Relaxed structures: ZnCd5O6

In ZnCd5O6, every Zn atom was replaced by Mg, Ni or Cu. Each began in the structure of ZnCd5O6, and the atoms and the lattice relaxed within its symmetry.

ZnCd5O6 (P31m), relaxed in PBEsol (our DFT code):
{"group": "P31m", "cell": {"a": 6.144, "c": 5.607}, "sites": [["Cd", "2b", "1/3", "2/3", 0.4938], ["Cd", "3c", 0, 0.6754, 0.9983], ["O", "1a", 0, 0, 0.8468], ["O", "2b", "1/3", "2/3", 0.8864], ["O", "3c", 0, 0.6925, 0.3916], ["Zn", "1a", 0, 0, 0.4971]]}

ZnCd5O6 (P31m), relaxed in r2SCAN (VASP):
{"group": "P31m", "cell": {"a": 6.2, "c": 5.627}, "sites": [["Cd", "2b", "1/3", "2/3", 0.5067], ["Cd", "3c", 0, 0.324, 0.0027], ["O", "1a", 0, 0, 0.1544], ["O", "2b", "1/3", "2/3", 0.1119], ["O", "3c", 0, 0.3067, 0.6072], ["Zn", "1a", 0, 0, 0.5043]]}

MgCd5O6 (P31m), relaxed in PBEsol (our DFT code):
{"group": "P31m", "cell": {"a": 6.15, "c": 5.608}, "sites": [["Cd", "2b", "1/3", "2/3", 0.5084], ["Cd", "3c", 0, 0.3256, 0.0013], ["Mg", "1a", 0, 0, 0.5006], ["O", "1a", 0, 0, 0.15], ["O", "2b", "1/3", "2/3", 0.1149], ["O", "3c", 0, 0.3082, 0.6083]]}

MgCd5O6 (P31m), relaxed in r2SCAN (VASP):
{"group": "P31m", "cell": {"a": 6.197, "c": 5.627}, "sites": [["Cd", "2b", "1/3", "2/3", 0.5092], ["Cd", "3c", 0, 0.3246, 0.0021], ["Mg", "1a", 0, 0, 0.5006], ["O", "1a", 0, 0, 0.1532], ["O", "2b", "1/3", "2/3", 0.1135], ["O", "3c", 0, 0.3053, 0.6068]]}

Cd5NiO6 (P31m), spin-polarized, relaxed in r2SCAN (VASP):
{"group": "P31m", "cell": {"a": 6.216, "c": 5.558}, "sites": [["Cd", "2b", "1/3", "2/3", 0.4904], ["Cd", "3c", 0, 0.6762, 0.995], ["Ni", "1a", 0, 0, 0.4943], ["O", "1a", 0, 0, 0.8364], ["O", "2b", "1/3", "2/3", 0.8904], ["O", "3c", 0, 0.7028, 0.399]]}

Cd5CuO6 (P31m), spin-polarized, relaxed in r2SCAN (VASP):
{"group": "P31m", "cell": {"a": 6.311, "c": 5.376}, "sites": [["Cd", "2b", "1/3", "2/3", 0.5205], ["Cd", "3c", 0, 0.3262, 0.0129], ["Cu", "1a", 0, 0, 0.5022], ["O", "1a", 0, 0, 0.1536], ["O", "2b", "1/3", "2/3", 0.101], ["O", "3c", 0, 0.3077, 0.5961]]}
